Computed properties of InGaAsN (I212121)

InGaAsN was modelled from InGaP2 (P-4m2; itself made from GaP by substitution) by replacing 50% of the P by As in an ordered pattern, then replacing P by N.

PBEsol: plane-wave DFT (Quantum ESPRESSO), gave the structure
SevenNet-l3i5: machine-learned potential, relaxed for itself

Computing times, on virtual CPUs of a shared server
Method | k-points | One run
PBEsol (Quantum ESPRESSO) | 7×7×7 | 2.8 min on 8 CPUs
SevenNet-l3i5 | n/a | under 1 s on 1 CPU
One run is the wall time to compute the 8-atom cell from scratch, at fixed geometry with those k-points, plus any analysis of its bands, orbitals and charges, which differs between methods.

The density of states is a broadened average over interpolated bands, and can be 20% or more from the value at the Fermi level itself.

The crystal is orthorhombic (I212121). Its primitive cell in JSON:
{"lattice_angstrom": [[-3.6844, 3.6844, 0.0], [-3.8235, -3.8235, 0.0], [3.754, 0.0696, 5.2154]], "species": ["As", "As", "N", "N", "Ga", "Ga", "In", "In"], "fractional": [[0.6133, 0.1133, 0.7266], [0.8867, 0.8867, 0.2734], [0.1094, 0.6095, 0.7189], [0.3906, 0.3906, 0.2811], [0.25, 0.6765, 0.5], [0.75, 0.3235, 0.5], [0.0696, 0.0, 0.0], [0.4304, 0.5, 0.0]]}

Formation energy (eV/atom): SevenNet-l3i5 gives −0.050
Volume per atom (Å³): PBEsol gives 18.37, SevenNet-l3i5 gives 19.04
Bulk modulus (GPa): SevenNet-l3i5 gives 72
Density of states at E_F (states/eV per atom): PBEsol gives 0.01

It has no band gap in PBEsol.

At 0 K, SevenNet-l3i5 finds no imaginary vibration in a supercell of 64 atoms.